Relaxed structures: GaAlSb2

In GaAlSb2, every Ga atom was replaced by B or In. Each began in the structure of GaAlSb2, and the atoms and the lattice relaxed within its symmetry.

GaAlSb2 (Cm), relaxed in PBEsol (VASP):
{"group": "Cm", "cell": {"a": 6.314, "b": 5.366, "c": 6.195, "beta": 119.52}, "sites": [["Al", "2a", 0.0007, 0.5, 0.3683], ["Ga", "2a", 0.4995, 0, 0.8637], ["Sb", "2a", 0.0059, 0, 0.0122], ["Sb", "2a", 0.4939, 0.5, 0.5058]]}

GaAlSb2 (Cm), relaxed in r2SCAN (VASP):
{"group": "Cm", "cell": {"a": 6.317, "b": 5.441, "c": 6.288, "beta": 119.48}, "sites": [["Al", "2a", 0.4015, 0.5, 0.4013], ["Ga", "2a", 0.3535, 0, 0.8554], ["Sb", "2a", 0.0099, 0.5, 0.4902], ["Sb", "2a", 0.4851, 0.5, 0.0031]]}

BAlSb2 (Cm), relaxed in PBEsol (VASP):
{"group": "Cm", "cell": {"a": 5.921, "b": 5.051, "c": 5.538, "beta": 111.99}, "sites": [["Al", "2a", 0.2087, 0, 0.6861], ["B", "2a", 0.0429, 0.5, 0.0491], ["Sb", "2a", 0.0583, 0.5, 0.4724], ["Sb", "2a", 0.44, 0.5, 0.0424]]}

BAlSb2 (Cm), relaxed in r2SCAN (VASP):
{"group": "Cm", "cell": {"a": 6.141, "b": 5.017, "c": 5.552, "beta": 110.62}, "sites": [["Al", "2a", 0.2271, 0, 0.6873], ["B", "2a", 0.0395, 0.5, 0.0532], ["Sb", "2a", 0.0607, 0.5, 0.4768], ["Sb", "2a", 0.4227, 0.5, 0.0327]]}

BAlSb2 (Cm), relaxed in AM05 (SIESTA):
{"group": "Cm", "cell": {"a": 5.957, "b": 5.041, "c": 5.55, "beta": 111.11}, "sites": [["Al", "2a", 0.2107, 0, 0.686], ["B", "2a", 0.0417, 0.5, 0.0496], ["Sb", "2a", 0.0601, 0.5, 0.4743], ["Sb", "2a", 0.4375, 0.5, 0.0401]]}

InAlSb2 (Cm), relaxed in r2SCAN (VASP):
{"group": "Cm", "cell": {"a": 6.449, "b": 5.624, "c": 6.453, "beta": 119.08}, "sites": [["Al", "2a", 0.4962, 0, 0.6005], ["In", "2a", 0.0084, 0.5, 0.1471], ["Sb", "2a", 0.03, 0, 0.527], ["Sb", "2a", 0.4654, 0.5, 0.9755]]}

InAlSb2 (Cm), held on the lattice of GaAlSb2, relaxed in PBEsol (VASP):
{"group": "Cm", "cell": {"a": 6.314, "b": 5.367, "c": 6.198, "beta": 119.54}, "sites": [["Al", "2a", 0.0036, 0.5, 0.3767], ["In", "2a", 0.4954, 0, 0.8502], ["Sb", "2a", 0.0216, 0, 0.0293], ["Sb", "2a", 0.4794, 0.5, 0.4937]]}

InAlSb2 (Cm), held on the lattice of GaAlSb2, relaxed in r2SCAN (VASP):
{"group": "Cm", "cell": {"a": 6.315, "b": 5.441, "c": 6.289, "beta": 119.47}, "sites": [["Al", "2a", 0.3953, 0.5, 0.4013], ["In", "2a", 0.3622, 0, 0.8549], ["Sb", "2a", 0.0032, 0.5, 0.4742], ["Sb", "2a", 0.4893, 0.5, 0.0196]]}
